Relaxed structures: YLuO3

Films of YLuO3 with (11-20) faces were cut to different thicknesses. Each has the bulk's composition, and bare surfaces. Indices refer to the conventional cell of the ordered crystal (P63/mmc). The in-plane lattice was held at the bulk's, and all atoms relaxed.

The (11-20) surface of YLuO3 (P63/mmc), 3.6 Å film, relaxed in PBEsol (GPAW):
20
Lattice="12.5995 0 0 0 6.29 0 0 0 14.8184" pbc="T T F"
O 7.269 1.401 6.327
O 11.631 1.401 6.327
O 0.969 4.889 6.327
O 5.331 4.889 6.327
Lu 9.45 1.512 6.381
Lu 3.15 4.778 6.381
O 3.15 2.803 6.785
O 9.45 3.487 6.785
Y 0 3.145 7.187
Y 6.3 3.145 7.187
Y 0 0 7.632
Y 6.3 0 7.632
O 9.45 0.342 8.033
O 3.15 5.948 8.033
Lu 3.15 1.633 8.438
Lu 9.45 4.657 8.438
O 0.969 1.744 8.492
O 5.331 1.744 8.492
O 7.269 4.546 8.492
O 11.631 4.546 8.492

The (11-20) surface of YLuO3 (P63/mmc), 5.5 Å film, relaxed in PBEsol (GPAW):
30
Lattice="12.5995 0 0 0 6.29 0 0 0 16.6369" pbc="T T F"
Lu 9.45 1.285 6.496
O 3.15 2.978 6.527
O 9.45 3.312 6.527
Lu 3.15 5.005 6.496
O 7.3 1.203 6.557
O 11.599 1.203 6.557
O 1 5.087 6.557
O 5.3 5.087 6.557
Y 0 3.145 6.698
Y 6.3 3.145 6.698
Y 0 0 8.318
Y 6.3 0 8.318
O 9.45 0.213 8.318
Lu 3.15 1.932 8.318
O 0.963 2.103 8.318
O 5.336 2.103 8.318
O 7.263 4.187 8.318
O 11.636 4.187 8.318
Lu 9.45 4.358 8.318
O 3.15 6.077 8.318
Y 0 3.145 9.939
Y 6.3 3.145 9.939
O 7.3 1.203 10.08
O 11.599 1.203 10.08
Lu 9.45 1.285 10.14
O 3.15 2.978 10.11
O 9.45 3.312 10.11
Lu 3.15 5.005 10.14
O 1 5.087 10.08
O 5.3 5.087 10.08

The (11-20) surface of YLuO3 (P63/mmc), 7.3 Å film, relaxed in PBEsol (GPAW):
40
Lattice="12.5995 0 0 0 6.29 0 0 0 18.4553" pbc="T T F"
Lu 9.45 1.268 6.438
Lu 3.15 5.022 6.438
O 7.292 1.215 6.511
O 11.607 1.215 6.511
O 0.992 5.075 6.511
O 5.307 5.075 6.511
O 3.15 3.01 6.577
O 9.45 3.281 6.577
Y 0 3.145 6.863
Y 6.3 3.145 6.863
Y 0 0 8.108
Y 6.3 0 8.108
O 9.45 0.168 8.229
O 3.15 6.122 8.229
Lu 3.15 1.951 8.339
Lu 9.45 4.339 8.339
O 0.975 2.067 8.409
O 5.325 2.067 8.409
O 7.274 4.223 8.409
O 11.625 4.223 8.409
O 7.274 1.078 10.046
O 11.625 1.078 10.046
O 0.975 5.212 10.046
O 5.325 5.212 10.046
Lu 9.45 1.194 10.116
Lu 3.15 5.096 10.116
O 3.15 2.977 10.226
O 9.45 3.313 10.226
Y 0 3.145 10.347
Y 6.3 3.145 10.347
Y 0 0 11.593
Y 6.3 0 11.593
O 9.45 0.135 11.878
O 0.992 1.93 11.945
O 5.307 1.93 11.945
O 7.292 4.36 11.945
O 11.607 4.36 11.945
O 3.15 6.155 11.878
Lu 3.15 1.877 12.017
Lu 9.45 4.413 12.017
